Crystal record: GdB5C (P4mm)

This crystal was built from LaB5C (P4mm; itself made from LaB6 by substitution) by replacing La by Gd.

VASP relaxed the cell in PBE, with PBE PAW potentials (B, C, Gd), a 520 eV cutoff, Gaussian smearing of 0.1 eV. That geometry also served for SCAN (VASP). A copy was also relaxed with the machine-learned potential MACE-MPA-0.

Computing times, on virtual CPUs of a shared server
Method | k-points | One run
PBE (VASP) | 10×10×10 | 4.6 min on 4 CPUs
SCAN (VASP) | 10×10×10 | 42 min on 2 CPUs
MACE-MPA-0 | n/a | under 1 s on 1 CPU
One run is the wall time to compute the 7-atom cell from scratch, at fixed geometry with those k-points, plus any analysis of its bands, orbitals and charges, which differs between methods.

The density of states is a broadened average over interpolated bands, and can be 20% or more from the value at the Fermi level itself. The formation energy's elemental references include diamond-cubic C. PBE: Without U the 4f levels lie too near the Fermi level. SCAN: Without U the 4f levels lie too near the Fermi level. The spins were started parallel, and another order may lie lower.

data_GdB5C
_symmetry_space_group_name_H-M 'P4mm'
_symmetry_Int_Tables_number 99
_cell_length_a 4.14
_cell_length_b 4.14
_cell_length_c 3.894
_cell_angle_alpha 90
_cell_angle_beta 90
_cell_angle_gamma 90
loop_
_atom_site_label
_atom_site_fract_x
_atom_site_fract_y
_atom_site_fract_z
B1 0.1972 0.5 0.4993
B2 0.5 0.5 0.1795
C1 0.5 0.5 0.7852
Gd1 0 0 0.038

Property | Method and value
Formation energy (eV/atom) | PBE gives −0.249, MACE-MPA-0 gives −0.375
Spin moment per atom (μB) | PBE gives 0.94, SCAN gives 0.99
Volume per atom (Å³) | PBE gives 9.53, MACE-MPA-0 gives 9.53
Density of states at E_F (states/eV per atom) | PBE gives 0.35, SCAN gives 0.27

It has no band gap in PBE, and the states at the Fermi level are mainly Gd f.

At 0 K, MACE-MPA-0 finds it unstable against strain.